Relaxed structures: TaSiC2

In TaSiC2, every Ta atom was replaced by Zr, Nb, Hf or W. Each began in the structure of TaSiC2, and the atoms and the lattice relaxed within its symmetry.

ZrSiC2 (Pm), relaxed in r2SCAN (VASP):
{"group": "Pm", "cell": {"a": 5.571, "b": 3.292, "c": 13.91, "beta": 98.12}, "sites": [["C", "1a", 0.089, 0, 0.0978], ["C", "1a", 0.3103, 0, 0.2837], ["C", "1a", 0.3846, 0, 0.811], ["C", "1a", 0.6865, 0, 0.6383], ["C", "1a", 0.9671, 0, 0.4522], ["C", "1b", 0.1677, 0.5, 0.6398], ["C", "1b", 0.4331, 0.5, 0.4672], ["C", "1b", 0.481, 0.5, 0.0262], ["C", "1b", 0.8062, 0.5, 0.2279], ["C", "1b", 0.9796, 0.5, 0.8735], ["Si", "1a", 0.2852, 0, 0.4176], ["Si", "1a", 0.9842, 0, 0.2224], ["Si", "1a", 0.9925, 0, 0.5914], ["Si", "1b", 0.2343, 0.5, 0.7766], ["Si", "1b", 0.5009, 0.5, 0.6007], ["Zr", "1a", 0.2825, 0, 0.961], ["Zr", "1a", 0.7584, 0, 0.8017], ["Zr", "1b", 0.3875, 0.5, 0.1786], ["Zr", "1b", 0.7486, 0.5, 0.3886], ["Zr", "1b", 0.8542, 0.5, 0.0437]]}

ZrSiC2 (Pm), relaxed in PBE (VASP):
{"group": "Pm", "cell": {"a": 5.577, "b": 3.3, "c": 13.945, "beta": 98.38}, "sites": [["C", "1a", 0.0957, 0, 0.0983], ["C", "1a", 0.3195, 0, 0.2847], ["C", "1a", 0.3827, 0, 0.8103], ["C", "1a", 0.6852, 0, 0.6393], ["C", "1a", 0.961, 0, 0.4505], ["C", "1b", 0.1651, 0.5, 0.6391], ["C", "1b", 0.4298, 0.5, 0.4681], ["C", "1b", 0.4831, 0.5, 0.0255], ["C", "1b", 0.8104, 0.5, 0.227], ["C", "1b", 0.9804, 0.5, 0.8746], ["Si", "1a", 0.2828, 0, 0.4184], ["Si", "1a", 0.9893, 0, 0.5907], ["Si", "1a", 0.9896, 0, 0.2233], ["Si", "1b", 0.2314, 0.5, 0.7762], ["Si", "1b", 0.4992, 0.5, 0.602], ["Zr", "1a", 0.2823, 0, 0.9606], ["Zr", "1a", 0.7577, 0, 0.8031], ["Zr", "1b", 0.3908, 0.5, 0.1772], ["Zr", "1b", 0.74, 0.5, 0.3865], ["Zr", "1b", 0.8574, 0.5, 0.0445]]}

NbSiC2 (Pm), relaxed in r2SCAN (VASP):
{"group": "Pm", "cell": {"a": 5.669, "b": 3.204, "c": 13.512, "beta": 91.12}, "sites": [["C", "1a", 0.0094, 0, 0.4605], ["C", "1a", 0.0178, 0, 0.0721], ["C", "1a", 0.2989, 0, 0.268], ["C", "1a", 0.3224, 0, 0.8313], ["C", "1a", 0.6671, 0, 0.6353], ["C", "1b", 0.1682, 0.5, 0.6453], ["C", "1b", 0.4713, 0.5, 0.4539], ["C", "1b", 0.5152, 0.5, 0.0526], ["C", "1b", 0.8373, 0.5, 0.25], ["C", "1b", 0.8712, 0.5, 0.8371], ["Nb", "1a", 0.3346, 0, 0.9928], ["Nb", "1a", 0.675, 0, 0.796], ["Nb", "1b", 0.4815, 0.5, 0.2023], ["Nb", "1b", 0.8224, 0.5, 0.4024], ["Nb", "1b", 0.8514, 0.5, 0.9989], ["Si", "1a", 0.0009, 0, 0.6011], ["Si", "1a", 0.3207, 0, 0.4067], ["Si", "1a", 0.9934, 0, 0.2093], ["Si", "1b", 0.1796, 0.5, 0.7876], ["Si", "1b", 0.4952, 0.5, 0.5966]]}

NbSiC2 (Pm), relaxed in PBE (VASP):
{"group": "Pm", "cell": {"a": 5.687, "b": 3.211, "c": 13.559, "beta": 91.25}, "sites": [["C", "1a", 0.0073, 0, 0.4603], ["C", "1a", 0.0195, 0, 0.0719], ["C", "1a", 0.2986, 0, 0.2678], ["C", "1a", 0.3241, 0, 0.8316], ["C", "1a", 0.6673, 0, 0.6364], ["C", "1b", 0.1683, 0.5, 0.6452], ["C", "1b", 0.4714, 0.5, 0.4543], ["C", "1b", 0.5168, 0.5, 0.052], ["C", "1b", 0.8345, 0.5, 0.2493], ["C", "1b", 0.8731, 0.5, 0.8377], ["Nb", "1a", 0.3349, 0, 0.9924], ["Nb", "1a", 0.676, 0, 0.7966], ["Nb", "1b", 0.4798, 0.5, 0.2018], ["Nb", "1b", 0.8205, 0.5, 0.4018], ["Nb", "1b", 0.8527, 0.5, 0.9989], ["Si", "1a", 0.0002, 0, 0.6014], ["Si", "1a", 0.3201, 0, 0.4068], ["Si", "1a", 0.9916, 0, 0.2095], ["Si", "1b", 0.181, 0.5, 0.7873], ["Si", "1b", 0.4955, 0.5, 0.5973]]}

HfSiC2 (Pm), relaxed in r2SCAN (VASP):
{"group": "Pm", "cell": {"a": 5.513, "b": 3.273, "c": 13.791, "beta": 98.64}, "sites": [["C", "1a", 0.0905, 0, 0.0968], ["C", "1a", 0.3232, 0, 0.2831], ["C", "1a", 0.3831, 0, 0.8132], ["C", "1a", 0.6883, 0, 0.6411], ["C", "1a", 0.9595, 0, 0.4491], ["C", "1b", 0.1665, 0.5, 0.6393], ["C", "1b", 0.4335, 0.5, 0.4678], ["C", "1b", 0.482, 0.5, 0.0255], ["C", "1b", 0.8091, 0.5, 0.2273], ["C", "1b", 0.9737, 0.5, 0.8758], ["Hf", "1a", 0.2818, 0, 0.9617], ["Hf", "1a", 0.7563, 0, 0.8035], ["Hf", "1b", 0.3917, 0.5, 0.1768], ["Hf", "1b", 0.74, 0.5, 0.3858], ["Hf", "1b", 0.8564, 0.5, 0.0434], ["Si", "1a", 0.2843, 0, 0.418], ["Si", "1a", 0.9894, 0, 0.2225], ["Si", "1a", 0.9906, 0, 0.5902], ["Si", "1b", 0.2326, 0.5, 0.7769], ["Si", "1b", 0.5009, 0.5, 0.6022]]}

WSiC2 (Pm), relaxed in r2SCAN (VASP):
{"group": "Pm", "cell": {"a": 5.565, "b": 3.105, "c": 13.504, "beta": 91.05}, "sites": [["C", "1a", 0.0177, 0, 0.0658], ["C", "1a", 0.3065, 0, 0.2696], ["C", "1a", 0.3141, 0, 0.8316], ["C", "1a", 0.6678, 0, 0.6468], ["C", "1a", 0.9979, 0, 0.4618], ["C", "1b", 0.1696, 0.5, 0.6428], ["C", "1b", 0.4769, 0.5, 0.4584], ["C", "1b", 0.5175, 0.5, 0.0595], ["C", "1b", 0.839, 0.5, 0.2505], ["C", "1b", 0.8773, 0.5, 0.8263], ["Si", "1a", 0.3185, 0, 0.409], ["Si", "1a", 0.996, 0, 0.603], ["Si", "1a", 0.9976, 0, 0.2043], ["Si", "1b", 0.1826, 0.5, 0.7808], ["Si", "1b", 0.4997, 0.5, 0.6019], ["W", "1a", 0.3434, 0, 0.9895], ["W", "1a", 0.6691, 0, 0.8132], ["W", "1b", 0.4963, 0.5, 0.2013], ["W", "1b", 0.8113, 0.5, 0.3996], ["W", "1b", 0.8346, 0.5, 0.9844]]}

WSiC2 (Pm), relaxed in PBE (VASP):
{"group": "Pm", "cell": {"a": 5.597, "b": 3.113, "c": 13.553, "beta": 91.01}, "sites": [["C", "1a", 0.0188, 0, 0.0651], ["C", "1a", 0.3077, 0, 0.2694], ["C", "1a", 0.3133, 0, 0.8329], ["C", "1a", 0.6669, 0, 0.6471], ["C", "1a", 0.9957, 0, 0.4616], ["C", "1b", 0.1689, 0.5, 0.6429], ["C", "1b", 0.4763, 0.5, 0.4585], ["C", "1b", 0.5197, 0.5, 0.0594], ["C", "1b", 0.8403, 0.5, 0.2502], ["C", "1b", 0.8771, 0.5, 0.8271], ["Si", "1a", 0.3179, 0, 0.4088], ["Si", "1a", 0.9948, 0, 0.6032], ["Si", "1a", 0.9997, 0, 0.2038], ["Si", "1b", 0.1825, 0.5, 0.7813], ["Si", "1b", 0.4987, 0.5, 0.602], ["W", "1a", 0.3445, 0, 0.9897], ["W", "1a", 0.6672, 0, 0.8116], ["W", "1b", 0.4977, 0.5, 0.2016], ["W", "1b", 0.8103, 0.5, 0.3993], ["W", "1b", 0.8354, 0.5, 0.9843]]}
